Computed properties of KBaMo6S6 (P-6)

This crystal was modelled from BaMo3Te3 (P63/m) by replacing 50% of the Ba by K in an ordered pattern, then replacing Te by S.

The DFT code relaxed the cell in r2SCAN, with the DFT code's soft PAW datasets, plane waves to 500 eV, Gaussian smearing of 0.1 eV. A copy was also relaxed with the hybrid HSE06, PBEsol and the machine-learned potential PET-OMAD-S.

Computing times, on virtual CPUs of a shared AMD EPYC server
Method | k-points | One run
r2SCAN | 4×4×7 | 68 s on 1 CPU
PBEsol | 4×4×7 | 35 s on 1 CPU
r2SCAN+SOC | 4×4×7 | 88 s on 2 CPUs
HSE06 | 4×4×7 | 2.1 min on 6 CPUs
PET-OMAD-S | n/a | under 1 s on 1 CPU
One run is the wall time to compute the 14-atom cell from scratch, at fixed geometry with those k-points, plus any analysis of its bands, orbitals and charges, which differs between methods.

The formation energy's elemental references include the S8 molecule. HSE06 tends to make a metal's bands too wide and its moments too large, so a GGA is often nearer to measurement. The density of states is a broadened average over interpolated bands, and can be 20% or more from the value at the Fermi level itself.

The crystal is hexagonal, P-6 (No. 174), with a = 8.739 Å, c = 4.424 Å. Its sites are Mo 3j (0.0349, 0.1885, 0), 3k (0.1884, 0.1547, 1/2); S 3j (0.3641, 0.2918, 0), 3k (0.0649, 0.3603, 1/2); K 1c (1/3, 2/3, 0); Ba 1f (2/3, 1/3, 1/2).

Property | Method and value
Formation energy (eV/atom) | r2SCAN gives −1.035, HSE06 gives −0.974, PBEsol gives −0.938, PET-OMAD-S gives −0.945
Volume per atom (Å³) | r2SCAN gives 20.90, HSE06 gives 20.84, PBEsol gives 20.01, PET-OMAD-S gives 20.27
Bulk modulus (GPa) | PET-OMAD-S gives 47
Density of states within 0.4 eV of E_F (states/eV per atom) | r2SCAN gives 0.33, HSE06 gives 0.24, PBEsol gives 0.41
Highest phonon at Γ (cm⁻¹) | PBEsol gives 353, PET-OMAD-S gives 340

It has no band gap in r2SCAN, and the states at the Fermi level are mainly Mo d. It has none in HSE06 either.

At 0 K, PBEsol finds no imaginary vibration at the zone centre.